Crystal record: Re4S5Se3 (Cm)

This crystal was modelled from Mo4S5Se3 (Cm; itself made from MoS2 by substitution) by replacing Mo by Re.

How was it computed?
The geometry is from PBE+D3(BJ) (VASP, 450 eV cutoff) under symmetry constraints.

Computing times, on virtual CPUs of a shared server
Method | k-points | One run
PBE+D3(BJ) (VASP) | 9×6×9 | 4 min on 6 CPUs
One run is the wall time to compute the 12-atom cell from scratch, at fixed geometry with those k-points, plus any analysis of its bands, orbitals and charges, which differs between methods.

The density of states is a broadened average over interpolated bands, and can be 20% or more from the value at the Fermi level itself. The formation energy's elemental references include the S8 molecule.

Where are the atoms?
The crystal is monoclinic (Cm). Its primitive cell in POSCAR format:
Re4S5Se3
1.0
0 -3.056 0
-5.7554 0 0.0276
2.9381 1.528 -12.3904
S Se Re
5 3 4
Direct
0.8193 0.1697 0.6386
0.5674 0.2155 0.1348
0.3053 0.636 0.6105
0.442 0.7846 0.8839
0.0546 0.7166 0.1091
0.6851 0.3335 0.3702
0.9369 0.2913 0.8737
0.1985 0.8618 0.397
0.6217 0.9124 0.2434
0.8739 0.5833 0.7478
0.1223 0.4977 0.2445
0.3732 0.9975 0.7464

What does the calculation predict?
Property | PBE+D3(BJ)
Formation energy (eV/atom) | −0.368
Volume per atom (Å³) | 18.14
Density of states within 0.4 eV of E_F (states/eV per atom) | 0.29

It has no band gap in PBE+D3(BJ), and the states at the Fermi level are mainly Re d.